Relaxed structures: Ti3O5

Biaxial strain was applied to Ti3O5 in the (100) plane. Positive strain is tensile. The atoms and the rest of the lattice relaxed, so that the only stress is the imposed one.

Ti3O5 (C2/m), relaxed in r2SCAN (VASP):
{"group": "C2/m", "cell": {"a": 9.741, "b": 3.831, "c": 9.324, "beta": 91.23}, "sites": [["O", "4i", 0.0431, 0, 0.8464], ["O", "4i", 0.0881, 0.5, 0.3407], ["O", "4i", 0.1291, 0, 0.5575], ["O", "4i", 0.1741, 0.5, 0.0551], ["O", "4i", 0.2418, 0, 0.2437], ["Ti", "4i", 0.0562, 0, 0.3612], ["Ti", "4i", 0.1302, 0, 0.0447], ["Ti", "4i", 0.2204, 0, 0.7368]]}

Ti3O5 (C2/m), relaxed in PBEsol (VASP):
{"group": "C2/m", "cell": {"a": 9.635, "b": 3.853, "c": 9.187, "beta": 91.11}, "sites": [["O", "4i", 0.0422, 0, 0.8473], ["O", "4i", 0.086, 0.5, 0.3401], ["O", "4i", 0.1291, 0, 0.5571], ["O", "4i", 0.1702, 0.5, 0.054], ["O", "4i", 0.2441, 0, 0.2443], ["Ti", "4i", 0.0569, 0, 0.3588], ["Ti", "4i", 0.1339, 0, 0.0446], ["Ti", "4i", 0.2225, 0, 0.7384]]}

Ti3O5 (C2/m), -1% biaxial strain in the (100) plane, relaxed in r2SCAN (VASP):
{"group": "C2/m", "cell": {"a": 9.859, "b": 3.792, "c": 9.232, "beta": 90.89}, "sites": [["O", "4i", 0.0435, 0, 0.8463], ["O", "4i", 0.0891, 0.5, 0.3407], ["O", "4i", 0.1291, 0, 0.5568], ["O", "4i", 0.1757, 0.5, 0.0543], ["O", "4i", 0.2409, 0, 0.244], ["Ti", "4i", 0.0539, 0, 0.3602], ["Ti", "4i", 0.1293, 0, 0.0454], ["Ti", "4i", 0.2194, 0, 0.7359]]}

Ti3O5 (C2/m), -1% biaxial strain in the (100) plane, relaxed in PBEsol (VASP):
{"group": "C2/m", "cell": {"a": 9.745, "b": 3.814, "c": 9.095, "beta": 90.68}, "sites": [["O", "4i", 0.0427, 0, 0.8474], ["O", "4i", 0.0864, 0.5, 0.3401], ["O", "4i", 0.1293, 0, 0.5563], ["O", "4i", 0.1717, 0.5, 0.0536], ["O", "4i", 0.2431, 0, 0.2444], ["Ti", "4i", 0.0548, 0, 0.3578], ["Ti", "4i", 0.1328, 0, 0.0448], ["Ti", "4i", 0.2217, 0, 0.737]]}

Ti3O5 (C2/m), -0.5% biaxial strain in the (100) plane, relaxed in r2SCAN (VASP):
{"group": "C2/m", "cell": {"a": 9.8, "b": 3.811, "c": 9.278, "beta": 91.07}, "sites": [["O", "4i", 0.0433, 0, 0.8463], ["O", "4i", 0.0886, 0.5, 0.3407], ["O", "4i", 0.1291, 0, 0.5572], ["O", "4i", 0.1749, 0.5, 0.0547], ["O", "4i", 0.2413, 0, 0.2439], ["Ti", "4i", 0.0551, 0, 0.3607], ["Ti", "4i", 0.1297, 0, 0.0451], ["Ti", "4i", 0.2198, 0, 0.7364]]}

Ti3O5 (C2/m), -0.5% biaxial strain in the (100) plane, relaxed in PBEsol (VASP):
{"group": "C2/m", "cell": {"a": 9.688, "b": 3.834, "c": 9.141, "beta": 90.9}, "sites": [["O", "4i", 0.0424, 0, 0.8474], ["O", "4i", 0.0861, 0.5, 0.3401], ["O", "4i", 0.1292, 0, 0.5567], ["O", "4i", 0.1709, 0.5, 0.0538], ["O", "4i", 0.2436, 0, 0.2443], ["Ti", "4i", 0.0559, 0, 0.3583], ["Ti", "4i", 0.1334, 0, 0.0447], ["Ti", "4i", 0.2221, 0, 0.7377]]}

Ti3O5 (C2/m), +0.5% biaxial strain in the (100) plane, relaxed in r2SCAN (VASP):
{"group": "C2/m", "cell": {"a": 9.689, "b": 3.85, "c": 9.372, "beta": 91.41}, "sites": [["O", "4i", 0.0428, 0, 0.8464], ["O", "4i", 0.0879, 0.5, 0.3407], ["O", "4i", 0.129, 0, 0.558], ["O", "4i", 0.1735, 0.5, 0.0554], ["O", "4i", 0.2421, 0, 0.2436], ["Ti", "4i", 0.0574, 0, 0.3618], ["Ti", "4i", 0.1306, 0, 0.0445], ["Ti", "4i", 0.2207, 0, 0.7373]]}

Ti3O5 (C2/m), +0.5% biaxial strain in the (100) plane, relaxed in PBEsol (VASP):
{"group": "C2/m", "cell": {"a": 9.586, "b": 3.872, "c": 9.232, "beta": 91.31}, "sites": [["O", "4i", 0.042, 0, 0.8473], ["O", "4i", 0.086, 0.5, 0.3402], ["O", "4i", 0.1289, 0, 0.5576], ["O", "4i", 0.1697, 0.5, 0.0542], ["O", "4i", 0.2446, 0, 0.2443], ["Ti", "4i", 0.0579, 0, 0.3593], ["Ti", "4i", 0.1343, 0, 0.0446], ["Ti", "4i", 0.2229, 0, 0.7391]]}

Ti3O5 (C2/m), +1% biaxial strain in the (100) plane, relaxed in r2SCAN (VASP):
{"group": "C2/m", "cell": {"a": 9.639, "b": 3.869, "c": 9.418, "beta": 91.57}, "sites": [["O", "4i", 0.0426, 0, 0.8464], ["O", "4i", 0.0879, 0.5, 0.3408], ["O", "4i", 0.1288, 0, 0.5585], ["O", "4i", 0.173, 0.5, 0.0558], ["O", "4i", 0.2424, 0, 0.2436], ["Ti", "4i", 0.0586, 0, 0.3624], ["Ti", "4i", 0.1309, 0, 0.0443], ["Ti", "4i", 0.221, 0, 0.7379]]}

Ti3O5 (C2/m), +1% biaxial strain in the (100) plane, relaxed in PBEsol (VASP):
{"group": "C2/m", "cell": {"a": 9.54, "b": 3.891, "c": 9.278, "beta": 91.5}, "sites": [["O", "4i", 0.0418, 0, 0.8473], ["O", "4i", 0.0861, 0.5, 0.3403], ["O", "4i", 0.1286, 0, 0.5581], ["O", "4i", 0.1693, 0.5, 0.0543], ["O", "4i", 0.245, 0, 0.2444], ["Ti", "4i", 0.059, 0, 0.3598], ["Ti", "4i", 0.1346, 0, 0.0447], ["Ti", "4i", 0.2232, 0, 0.7397]]}

Ti3O5 (C2/m), +1% biaxial strain in the (100) plane, other dimensions held, relaxed in r2SCAN (VASP):
{"group": "C2/m", "cell": {"a": 9.741, "b": 3.869, "c": 9.418, "beta": 91.25}, "sites": [["O", "4i", 0.0424, 0, 0.8466], ["O", "4i", 0.0898, 0.5, 0.3412], ["O", "4i", 0.1275, 0, 0.5591], ["O", "4i", 0.1743, 0.5, 0.0558], ["O", "4i", 0.2419, 0, 0.2434], ["Ti", "4i", 0.0585, 0, 0.3622], ["Ti", "4i", 0.1306, 0, 0.0444], ["Ti", "4i", 0.2201, 0, 0.7377]]}

Ti3O5 (C2/m), +1% biaxial strain in the (100) plane, other dimensions held, relaxed in PBEsol (VASP):
{"group": "C2/m", "cell": {"a": 9.635, "b": 3.891, "c": 9.278, "beta": 91.12}, "sites": [["O", "4i", 0.0417, 0, 0.8475], ["O", "4i", 0.0876, 0.5, 0.3405], ["O", "4i", 0.1276, 0, 0.5584], ["O", "4i", 0.1706, 0.5, 0.0547], ["O", "4i", 0.2443, 0, 0.2439], ["Ti", "4i", 0.0588, 0, 0.3595], ["Ti", "4i", 0.1341, 0, 0.0445], ["Ti", "4i", 0.2224, 0, 0.7391]]}
